Relaxed structures from a DFT study of W on Mo's site in MoS2 (R3m)

They can include metastable forms and reference structures, such as a clean host or a free molecule. Learned potentials proposed many of the starting structures, and made any amorphous part.

A periodic cell (Mo15S32W), relaxed in r2SCAN+rVV10:
48
Lattice="6.3508 -3.6667 -6.1949 0 7.3333 -6.1949 6.3508 3.6667 6.1949" pbc="T T T"
W 6.353 3.666 -12.375
S 6.352 -1.831 -7.737
S 4.764 0.918 -7.732
S 7.94 0.917 -7.732
S 3.177 3.667 -7.732
S 6.352 3.667 -7.73
S 9.527 3.667 -7.732
S 1.586 6.419 -7.733
S 4.764 6.417 -7.731
S 7.94 6.417 -7.731
S 11.117 6.418 -7.735
Mo 4.76 -0.917 -6.179
Mo 7.943 -0.917 -6.179
Mo 3.177 1.834 -6.178
Mo 6.352 1.833 -6.178
Mo 9.527 1.834 -6.178
Mo 1.587 4.58 -6.179
Mo 4.763 4.584 -6.177
Mo 7.941 4.584 -6.177
Mo 11.117 4.581 -6.179
Mo 3.178 7.337 -6.178
Mo 6.352 7.333 -6.177
Mo 9.526 7.338 -6.178
S 6.352 -1.834 -4.623
S 4.764 0.915 -4.623
S 7.94 0.916 -4.623
S 3.175 3.667 -4.622
S 6.352 3.667 -4.623
S 9.529 3.668 -4.623
S 1.588 6.417 -4.621
S 4.763 6.418 -4.623
S 7.941 6.418 -4.623
S 11.117 6.418 -4.622
S 3.18 1.835 -1.539
S 6.352 1.833 -1.537
S 9.524 1.836 -1.539
S 4.764 4.584 -1.537
S 7.94 4.584 -1.537
S 6.352 7.331 -1.539
Mo 4.765 2.751 0.017
Mo 7.939 2.751 0.017
Mo 6.352 5.5 0.017
S 3.178 1.835 1.572
S 6.352 1.833 1.572
S 9.526 1.835 1.572
S 4.764 4.584 1.572
S 7.94 4.584 1.572
S 6.352 7.332 1.572

A periodic cell (Mo31S64W), relaxed in r2SCAN+rVV10:
96
Lattice="-12.7017 0 0 -6.3508 -11 0 -6.3508 -3.6667 12.3898" pbc="T T T"
Mo -15.876 -10.997 -0.001
Mo -9.528 -10.996 -0.001
Mo -14.288 -8.25 0
Mo -11.115 -8.249 0
Mo -12.702 -5.502 -0.001
Mo -9.527 -5.5 -0.001
Mo -6.351 -5.501 -0.001
Mo -3.175 -5.5 -0.001
Mo -14.287 -2.753 -0.001
Mo -11.116 -2.754 -0.001
Mo -7.939 -2.75 -0.001
Mo -4.763 -2.75 -0.001
Mo -6.351 0 -0.001
S -15.875 -9.166 1.555
S -12.702 -9.167 1.555
S -9.528 -9.166 1.555
S -6.351 -9.168 1.555
S -14.29 -6.417 1.555
S -11.114 -6.417 1.555
S -7.939 -6.417 1.554
S -4.763 -6.417 1.554
S -12.702 -3.669 1.555
S -9.526 -3.667 1.554
S -6.351 -3.667 1.554
S -3.175 -3.667 1.554
S -11.115 -0.917 1.556
S -7.939 -0.917 1.554
S -4.763 -0.917 1.554
S -1.586 -0.916 1.556
S -19.053 -11 4.64
S -15.877 -11 4.64
S -12.702 -11 4.64
S -9.526 -11 4.64
S -17.465 -8.25 4.64
S -7.939 -8.25 4.64
S -14.289 -8.25 4.64
S -11.114 -8.25 4.64
S -15.877 -5.5 4.64
S -12.702 -5.5 4.64
S -9.526 -5.5 4.64
S -6.351 -5.5 4.64
S -14.289 -2.75 4.64
S -11.114 -2.75 4.64
S -7.939 -2.75 4.64
S -4.763 -2.75 4.64
Mo -17.465 -10.083 6.194
Mo -14.289 -10.083 6.194
Mo -11.114 -10.083 6.194
Mo -7.939 -10.083 6.194
Mo -15.877 -7.333 6.194
Mo -12.702 -7.333 6.194
Mo -9.526 -7.333 6.194
Mo -6.351 -7.333 6.194
Mo -14.289 -4.583 6.194
Mo -11.114 -4.583 6.194
Mo -7.939 -4.583 6.194
Mo -4.763 -4.583 6.194
Mo -12.702 -1.833 6.194
Mo -9.526 -1.833 6.194
Mo -6.351 -1.833 6.194
Mo -3.175 -1.833 6.194
S -19.053 -11 7.749
S -15.877 -11 7.749
S -12.702 -11 7.749
S -9.526 -11 7.749
S -17.465 -8.25 7.749
S -14.29 -8.25 7.749
S -11.114 -8.25 7.749
S -7.939 -8.25 7.749
S -15.877 -5.5 7.749
S -12.702 -5.5 7.749
S -9.526 -5.5 7.749
S -6.351 -5.5 7.749
S -14.289 -2.75 7.749
S -11.114 -2.75 7.749
S -7.939 -2.75 7.749
S -4.763 -2.75 7.749
S -22.225 -12.832 10.834
S -19.053 -12.833 10.835
S -15.881 -12.832 10.834
S -12.702 -12.832 10.83
S -20.64 -10.084 10.835
S -17.465 -10.084 10.835
S -14.29 -10.084 10.835
S -11.114 -10.084 10.835
S -19.053 -7.337 10.834
S -15.877 -7.334 10.835
S -12.702 -7.333 10.835
S -9.526 -7.334 10.835
S -17.468 -4.582 10.834
S -14.29 -4.583 10.835
S -11.114 -4.583 10.835
S -7.937 -4.583 10.833
Mo -23.812 -11.917 12.388
Mo -14.293 -11.917 12.388
W -6.35 -3.668 12.388

A periodic cell (Mo15S32W), relaxed in HSE06:
48
Lattice="6.3508 -3.6667 -6.1949 0 7.3333 -6.1949 6.3508 3.6667 6.1949" pbc="T T T"
W 6.353 3.665 -12.375
S 6.351 -1.83 -7.718
S 4.764 0.918 -7.713
S 7.939 0.918 -7.713
S 3.176 3.668 -7.713
S 6.352 3.668 -7.711
S 9.527 3.668 -7.713
S 1.586 6.42 -7.714
S 4.763 6.418 -7.712
S 7.939 6.418 -7.712
S 11.116 6.419 -7.716
Mo 4.761 -0.918 -6.179
Mo 7.944 -0.918 -6.179
Mo 3.178 1.833 -6.178
Mo 6.352 1.832 -6.178
Mo 9.527 1.833 -6.178
Mo 1.587 4.58 -6.179
Mo 4.763 4.583 -6.177
Mo 7.941 4.584 -6.177
Mo 11.118 4.58 -6.179
Mo 3.178 7.337 -6.178
Mo 6.352 7.332 -6.177
Mo 9.526 7.337 -6.178
S 6.352 -1.834 -4.642
S 4.764 0.915 -4.642
S 7.94 0.916 -4.642
S 3.175 3.667 -4.642
S 6.352 3.667 -4.642
S 9.529 3.668 -4.642
S 1.588 6.417 -4.64
S 4.763 6.418 -4.642
S 7.942 6.418 -4.642
S 11.117 6.418 -4.641
S 3.179 1.836 -1.52
S 6.351 1.834 -1.518
S 9.523 1.836 -1.52
S 4.764 4.585 -1.518
S 7.939 4.585 -1.518
S 6.351 7.331 -1.519
Mo 4.766 2.75 0.017
Mo 7.939 2.75 0.017
Mo 6.352 5.499 0.017
S 3.178 1.835 1.553
S 6.352 1.833 1.553
S 9.526 1.835 1.553
S 4.764 4.584 1.553
S 7.94 4.584 1.553
S 6.352 7.332 1.553

A periodic cell (Mo15S32W), relaxed in DD-RSH-CAM:
48
Lattice="6.3508 -3.6667 -6.1949 0 7.3333 -6.1949 6.3508 3.6667 6.1949" pbc="T T T"
W 6.353 3.665 -12.375
S 6.351 -1.83 -7.718
S 4.764 0.918 -7.713
S 7.939 0.918 -7.713
S 3.176 3.668 -7.713
S 6.352 3.668 -7.711
S 9.527 3.668 -7.713
S 1.586 6.42 -7.714
S 4.763 6.418 -7.712
S 7.939 6.418 -7.712
S 11.116 6.419 -7.715
Mo 4.761 -0.918 -6.179
Mo 7.944 -0.918 -6.179
Mo 3.178 1.833 -6.178
Mo 6.352 1.832 -6.178
Mo 9.527 1.833 -6.178
Mo 1.587 4.58 -6.179
Mo 4.763 4.583 -6.177
Mo 7.941 4.584 -6.177
Mo 11.118 4.58 -6.179
Mo 3.178 7.337 -6.178
Mo 6.352 7.332 -6.177
Mo 9.526 7.337 -6.178
S 6.352 -1.834 -4.642
S 4.764 0.915 -4.643
S 7.94 0.916 -4.642
S 3.175 3.667 -4.642
S 6.352 3.667 -4.643
S 9.529 3.668 -4.642
S 1.588 6.417 -4.641
S 4.763 6.418 -4.642
S 7.942 6.418 -4.643
S 11.117 6.418 -4.642
S 3.179 1.836 -1.519
S 6.351 1.834 -1.517
S 9.523 1.836 -1.52
S 4.764 4.585 -1.517
S 7.939 4.585 -1.517
S 6.351 7.331 -1.519
Mo 4.766 2.75 0.017
Mo 7.939 2.75 0.017
Mo 6.352 5.499 0.017
S 3.178 1.835 1.553
S 6.352 1.833 1.553
S 9.526 1.835 1.553
S 4.764 4.584 1.553
S 7.94 4.584 1.553
S 6.352 7.332 1.552
